Relaxed structures: YAlCO

A uniaxial stress strained YAlCO along [11-20]. Positive strain is tensile. Indices refer to the conventional cell of the ordered crystal (R-3m). The atoms and the rest of the lattice relaxed, so that the only stress is the imposed one.

YAlCO (R-3m), relaxed in r2SCAN (VASP):
{"group": "R-3m", "cell": {"a": 3.457, "c": 30.955}, "sites": [["Al", "6c", 0, 0, 0.2406], ["C", "6c", 0, 0, 0.1147], ["O", "6c", 0, 0, 0.2992], ["Y", "3a", 0, 0, 0], ["Y", "3b", 0, 0, 0.5]]}

YAlCO (R-3m), -0.8% uniaxial strain along [11-20], relaxed in r2SCAN (VASP):
{"group": "C2/m", "cell": {"a": 5.995, "b": 3.43, "c": 10.533, "beta": 100.92}, "sites": [["Al", "4i", 0.241, 0, 0.7217], ["C", "4i", 0.1144, 0, 0.3441], ["O", "4i", 0.2017, 0.5, 0.1026], ["Y", "2a", 0, 0, 0], ["Y", "2d", 0, 0.5, 0.5]]}

YAlCO (R-3m), -0.8% uniaxial strain along [11-20], relaxed in PBEsol (VASP):
{"group": "C2/m", "cell": {"a": 5.972, "b": 3.417, "c": 10.48, "beta": 100.95}, "sites": [["Al", "4i", 0.2404, 0, 0.7204], ["C", "4i", 0.1151, 0, 0.3461], ["O", "4i", 0.2016, 0.5, 0.1022], ["Y", "2a", 0, 0, 0], ["Y", "2d", 0, 0.5, 0.5]]}

YAlCO (R-3m), -1.6% uniaxial strain along [11-20], relaxed in r2SCAN (VASP):
{"group": "C2/m", "cell": {"a": 6.002, "b": 3.402, "c": 10.558, "beta": 100.89}, "sites": [["Al", "4i", 0.2414, 0, 0.7216], ["C", "4i", 0.1141, 0, 0.3443], ["O", "4i", 0.2027, 0.5, 0.103], ["Y", "2a", 0, 0, 0], ["Y", "2d", 0, 0.5, 0.5]]}

YAlCO (R-3m), -1.6% uniaxial strain along [11-20], relaxed in PBEsol (VASP):
{"group": "C2/m", "cell": {"a": 5.979, "b": 3.389, "c": 10.507, "beta": 100.93}, "sites": [["Al", "4i", 0.2407, 0, 0.7203], ["C", "4i", 0.1148, 0, 0.3463], ["O", "4i", 0.2027, 0.5, 0.1026], ["Y", "2a", 0, 0, 0], ["Y", "2d", 0, 0.5, 0.5]]}

YAlCO (R-3m), -2.4% uniaxial strain along [11-20], relaxed in r2SCAN (VASP):
{"group": "C2/m", "cell": {"a": 6.009, "b": 3.374, "c": 10.584, "beta": 100.86}, "sites": [["Al", "4i", 0.2416, 0, 0.7214], ["C", "4i", 0.1139, 0, 0.3445], ["O", "4i", 0.2037, 0.5, 0.1034], ["Y", "2a", 0, 0, 0], ["Y", "2d", 0, 0.5, 0.5]]}

YAlCO (R-3m), -2.4% uniaxial strain along [11-20], relaxed in PBEsol (VASP):
{"group": "C2/m", "cell": {"a": 5.986, "b": 3.362, "c": 10.534, "beta": 100.91}, "sites": [["Al", "4i", 0.2408, 0, 0.7202], ["C", "4i", 0.1146, 0, 0.3464], ["O", "4i", 0.2038, 0.5, 0.103], ["Y", "2a", 0, 0, 0], ["Y", "2d", 0, 0.5, 0.5]]}

YAlCO (R-3m), -2.4% uniaxial strain along [11-20], other dimensions held, relaxed in r2SCAN (VASP):
{"group": "C2/m", "cell": {"a": 5.988, "b": 3.374, "c": 10.51, "beta": 100.95}, "sites": [["Al", "4i", 0.2414, 0, 0.7214], ["C", "4i", 0.114, 0, 0.3443], ["O", "4i", 0.2035, 0.5, 0.1032], ["Y", "2a", 0, 0, 0], ["Y", "2d", 0, 0.5, 0.5]]}

YAlCO (R-3m), -2.4% uniaxial strain along [11-20], other dimensions held, relaxed in PBEsol (VASP):
{"group": "C2/m", "cell": {"a": 5.966, "b": 3.362, "c": 10.453, "beta": 100.97}, "sites": [["Al", "4i", 0.2406, 0, 0.7202], ["C", "4i", 0.1147, 0, 0.3463], ["O", "4i", 0.2035, 0.5, 0.1027], ["Y", "2a", 0, 0, 0], ["Y", "2d", 0, 0.5, 0.5]]}
